Relaxed structures: Ba2MgAg3Zn4

In Ba2MgAg3Zn4, one Zn atom in 12 (site 1 of 3) was replaced by Al or Ga. All runs used one cell of 30 atoms, in which the atoms and the lattice relaxed.

Ba2MgAg3Zn4 (C222), relaxed in PBEsol:
{"group": "C222", "cell": {"a": 6.295, "b": 6.305, "c": 11.509}, "sites": [["Ag", "2b", 0, 0.5, 0], ["Ag", "4k", 0.25, 0.25, 0.3756], ["Ba", "4k", 0.25, 0.25, 0.7386], ["Mg", "2a", 0, 0, 0], ["Zn", "2c", 0, 0.5, 0.5], ["Zn", "2d", 0, 0, 0.5], ["Zn", "4k", 0.25, 0.25, 0.1404]]}

Al substituting for Zn (site 1 of 3) in Ba2MgAg3Zn4 (C222), 1 in 12, relaxed in PBEsol:
{"group": "C222", "cell": {"a": 6.28, "b": 19.032, "c": 11.479}, "sites": [["Ag", "2b", 0, 0.5, 0], ["Ag", "4g", 0, 0.1706, 0], ["Ag", "4k", 0.25, 0.25, 0.603], ["Ag", "8l", 0.2483, 0.4226, 0.3653], ["Al", "2c", 0, 0.5, 0.5], ["Ba", "4k", 0.25, 0.25, 0.2764], ["Ba", "8l", 0.2499, 0.0844, 0.7478], ["Mg", "2a", 0, 0, 0], ["Mg", "4g", 0, 0.3237, 0], ["Zn", "2d", 0, 0, 0.5], ["Zn", "4h", 0, 0.1539, 0.5], ["Zn", "4h", 0, 0.3457, 0.5], ["Zn", "4k", 0.25, 0.25, 0.8459], ["Zn", "8l", 0.2481, 0.4123, 0.1327]]}

Al substituting for Zn (site 1 of 3) in Ba2MgAg3Zn4 (C222), 1 in 12, relaxed in r2SCAN:
{"group": "C222", "cell": {"a": 6.422, "b": 19.301, "c": 11.528}, "sites": [["Ag", "2b", 0, 0.5, 0], ["Ag", "4g", 0, 0.1705, 0], ["Ag", "4k", 0.25, 0.25, 0.5987], ["Ag", "8l", 0.2488, 0.423, 0.366], ["Al", "2c", 0, 0.5, 0.5], ["Ba", "4k", 0.25, 0.25, 0.2766], ["Ba", "8l", 0.2492, 0.4155, 0.7493], ["Mg", "2a", 0, 0, 0], ["Mg", "4g", 0, 0.3232, 0], ["Zn", "2d", 0, 0, 0.5], ["Zn", "4h", 0, 0.1523, 0.5], ["Zn", "4h", 0, 0.3476, 0.5], ["Zn", "4k", 0.25, 0.25, 0.8486], ["Zn", "8l", 0.2487, 0.4123, 0.13]]}

Ga substituting for Zn (site 1 of 3) in Ba2MgAg3Zn4 (C222), 1 in 12, relaxed in PBEsol:
{"group": "C222", "cell": {"a": 6.307, "b": 19.04, "c": 11.423}, "sites": [["Ag", "2b", 0, 0.5, 0], ["Ag", "4g", 0, 0.1705, 0], ["Ag", "4k", 0.25, 0.25, 0.6061], ["Ag", "8l", 0.2498, 0.4212, 0.3668], ["Ba", "4k", 0.25, 0.25, 0.2743], ["Ba", "8l", 0.2488, 0.4162, 0.7456], ["Ga", "2c", 0, 0.5, 0.5], ["Mg", "2a", 0, 0, 0], ["Mg", "4g", 0, 0.325, 0], ["Zn", "2d", 0, 0, 0.5], ["Zn", "4h", 0, 0.1558, 0.5], ["Zn", "4h", 0, 0.3434, 0.5], ["Zn", "4k", 0.25, 0.25, 0.8474], ["Zn", "8l", 0.2491, 0.4128, 0.1335]]}

Ga substituting for Zn (site 1 of 3) in Ba2MgAg3Zn4 (C222), 1 in 12, relaxed in r2SCAN:
{"group": "C222", "cell": {"a": 6.447, "b": 19.33, "c": 11.455}, "sites": [["Ag", "2b", 0, 0.5, 0], ["Ag", "4g", 0, 0.1704, 0], ["Ag", "4k", 0.25, 0.25, 0.6014], ["Ag", "8l", 0.2497, 0.0783, 0.3672], ["Ba", "4k", 0.25, 0.25, 0.275], ["Ba", "8l", 0.2481, 0.4162, 0.7471], ["Ga", "2c", 0, 0.5, 0.5], ["Mg", "2a", 0, 0, 0], ["Mg", "4g", 0, 0.3241, 0], ["Zn", "2d", 0, 0, 0.5], ["Zn", "4h", 0, 0.1538, 0.5], ["Zn", "4h", 0, 0.3453, 0.5], ["Zn", "4k", 0.25, 0.25, 0.8495], ["Zn", "8l", 0.2493, 0.4126, 0.1304]]}
